Relaxed structures: MgZnHfO4

In MgZnHfO4, one O atom in 16 (next to 2 Hf, 1 Mg and 1 Zn) was replaced by F, P or S. All runs used one cell of 28 atoms, in which the atoms and the lattice relaxed.

F substituting for O (next to 2 Hf, 1 Mg and 1 Zn) in MgZnHfO4 (Imma), 1 in 16, relaxed in r2SCAN:
28
Lattice="-6.0834 0 -0.0018 0 -6.2086 0 0.0025 0 8.7348" pbc="T T T"
Hf -0.071 -6.154 0.015
Hf -0.071 -3.158 0.015
O -1.467 -1.552 0.042
F -4.592 -1.552 0.075
Zn -3.106 -4.656 1.216
O 0.001 -2.971 2.057
O 0.001 -0.134 2.057
Mg -1.555 -1.552 2.162
O -3.073 -2.979 2.302
Mg -4.607 -1.552 2.274
O -3.073 -0.125 2.302
Zn -6.065 -4.656 3.166
O -1.624 -1.552 4.333
Hf -3.033 -6.203 4.351
O -4.45 -4.656 4.408
O -1.614 -4.656 4.386
Hf -3.033 -3.11 4.351
O -4.449 -1.552 4.354
Zn -6.068 -1.552 5.562
O -3.018 -6.079 6.42
O -3.018 -3.234 6.42
Mg -1.497 -4.656 6.515
Mg -4.54 -4.656 6.582
O -6.068 -6.11 6.696
O -6.068 -3.203 6.696
Zn -2.81 -1.552 7.358
O -4.669 -4.656 8.707
O -1.496 -4.656 8.707

F substituting for O (next to 2 Hf, 1 Mg and 1 Zn) in MgZnHfO4 (Imma), 1 in 16, relaxed in PBEsol:
28
Lattice="-6.0639 0 -0.0021 0 -6.2174 0 0.003 0 8.7564" pbc="T T T"
Hf -0.08 -6.162 0.015
O -1.484 -4.663 0.002
Hf -0.08 -3.164 0.015
O -1.447 -1.554 0.022
F -4.599 -1.554 0.052
Zn -3.106 -4.663 1.248
O -0.001 -2.975 2.053
O -0.001 -0.133 2.053
Mg -1.547 -1.554 2.177
O -3.065 -2.98 2.314
Mg -4.596 -1.554 2.285
O -3.065 -0.129 2.314
Zn -6.044 -4.663 3.16
Hf -3.025 -6.211 4.362
O -4.438 -4.663 4.415
O -1.606 -4.663 4.385
Hf -3.025 -3.115 4.362
O -4.435 -1.554 4.376
O -1.618 -1.554 4.353
Zn -6.049 -1.554 5.585
O -3.001 -6.08 6.432
O -3.001 -3.246 6.432
Mg -1.479 -4.663 6.512
Mg -4.522 -4.663 6.6
O -6.046 -6.124 6.719
O -6.046 -3.202 6.719
Zn -2.78 -1.554 7.339
O -4.672 -4.663 8.748

P substituting for O (next to 2 Hf, 1 Mg and 1 Zn) in MgZnHfO4 (Imma), 1 in 16, spin-polarized, relaxed in r2SCAN:
28
Lattice="-6.1101 0 0.06 0 -6.347 0 -0.0867 0 8.8117" pbc="T T T"
O -1.332 -1.587 0.044
Hf -0.11 -6.292 0.065
O -4.789 -4.76 0.069
Hf -0.11 -3.229 0.065
Zn -3.176 -4.76 1.252
O -0.127 -3.061 2.129
O -0.127 -0.113 2.129
Mg -1.666 -1.587 2.194
O -3.148 -3.059 2.364
O -3.148 -0.114 2.364
Mg -4.811 -1.587 2.468
Zn -0.056 -4.76 3.211
Hf -3.093 -6.332 4.408
O -1.692 -4.76 4.397
Hf -3.093 -3.189 4.408
O -1.713 -1.587 4.397
O -4.507 -4.76 4.475
O -4.509 -1.587 4.478
Zn -6.122 -1.587 5.759
O -3.007 -6.163 6.433
O -3.007 -3.357 6.433
Mg -1.516 -4.76 6.531
Mg -4.585 -4.76 6.74
O -6.176 -6.23 6.827
O -6.176 -3.291 6.827
Zn -2.785 -1.587 7.275
O -1.596 -4.76 8.794
P -4.381 -1.587 8.797

P substituting for O (next to 2 Hf, 1 Mg and 1 Zn) in MgZnHfO4 (Imma), 1 in 16, spin-polarized, relaxed in PBEsol:
28
Lattice="-6.0977 0 0.065 0 -6.3294 0 -0.0937 0 8.8061" pbc="T T T"
O -1.332 -1.582 0.039
Hf -0.107 -6.276 0.066
O -4.772 -4.747 0.075
Hf -0.107 -3.218 0.066
Zn -3.168 -4.747 1.254
O -0.138 -3.056 2.127
O -0.138 -0.108 2.127
Mg -1.676 -1.582 2.183
O -3.151 -3.054 2.361
O -3.151 -0.11 2.361
Mg -4.813 -1.582 2.473
Zn -0.06 -4.747 3.203
Hf -3.091 -6.315 4.406
O -1.691 -4.747 4.392
Hf -3.091 -3.179 4.406
O -1.712 -1.582 4.396
O -4.503 -4.747 4.471
O -4.505 -1.582 4.485
Zn -6.112 -1.582 5.771
O -3.004 -6.147 6.431
O -3.004 -3.347 6.431
Mg -1.509 -4.747 6.526
Mg -4.573 -4.747 6.748
O -6.158 -6.217 6.83
O -6.158 -3.278 6.83
Zn -2.795 -1.582 7.268
O -1.599 -4.747 8.788
P -4.371 -1.582 8.811

S substituting for O (next to 2 Hf, 1 Mg and 1 Zn) in MgZnHfO4 (Imma), 1 in 16, relaxed in r2SCAN:
28
Lattice="-6.0821 0 0.0254 0 -6.3201 0 -0.0367 0 8.8259" pbc="T T T"
Hf -0.104 -6.272 0.028
Hf -0.104 -3.208 0.028
O -1.352 -1.58 0.029
Zn -3.149 -4.74 1.256
O -0.084 -3.048 2.101
O -0.084 -0.112 2.101
Mg -1.616 -1.58 2.195
O -3.083 -3.071 2.382
Mg -4.703 -1.58 2.404
O -3.083 -0.089 2.382
Zn -0.031 -4.74 3.199
Hf -3.052 -6.307 4.41
O -1.65 -4.74 4.424
Hf -3.052 -3.173 4.41
O -4.466 -1.58 4.448
O -1.668 -1.58 4.404
O -4.468 -4.74 4.474
Zn -6.073 -1.58 5.724
O -2.996 -6.152 6.456
Mg -1.501 -4.74 6.545
O -2.996 -3.329 6.456
Mg -4.56 -4.74 6.688
O -0.05 -6.194 6.762
O -0.05 -3.286 6.762
Zn -2.765 -1.58 7.297
O -4.786 -4.74 8.842
O -1.53 -4.74 8.797
S -4.363 -1.58 8.838

S substituting for O (next to 2 Hf, 1 Mg and 1 Zn) in MgZnHfO4 (Imma), 1 in 16, relaxed in PBEsol:
28
Lattice="-6.0696 0 0.0284 0 -6.3036 0 -0.0411 0 8.8249" pbc="T T T"
Hf -0.104 -6.257 0.029
O -4.735 -4.728 0.024
Hf -0.104 -3.198 0.029
O -1.353 -1.576 0.027
Zn -3.143 -4.728 1.261
O -0.089 -3.043 2.098
O -0.089 -0.108 2.098
Mg -1.622 -1.576 2.188
O -3.083 -3.066 2.382
Mg -4.7 -1.576 2.408
O -3.083 -0.085 2.382
Zn -0.033 -4.728 3.192
Hf -3.049 -6.291 4.41
O -1.647 -4.728 4.419
Hf -3.049 -3.164 4.41
O -1.665 -1.576 4.405
O -4.462 -4.728 4.473
O -4.462 -1.576 4.456
Zn -6.065 -1.576 5.734
O -2.989 -6.136 6.456
Mg -1.493 -4.728 6.541
O -2.989 -3.32 6.456
Mg -4.547 -4.728 6.696
O -0.045 -6.182 6.765
O -0.045 -3.273 6.765
Zn -2.769 -1.576 7.292
O -1.532 -4.728 8.798
S -4.353 -1.576 8.842
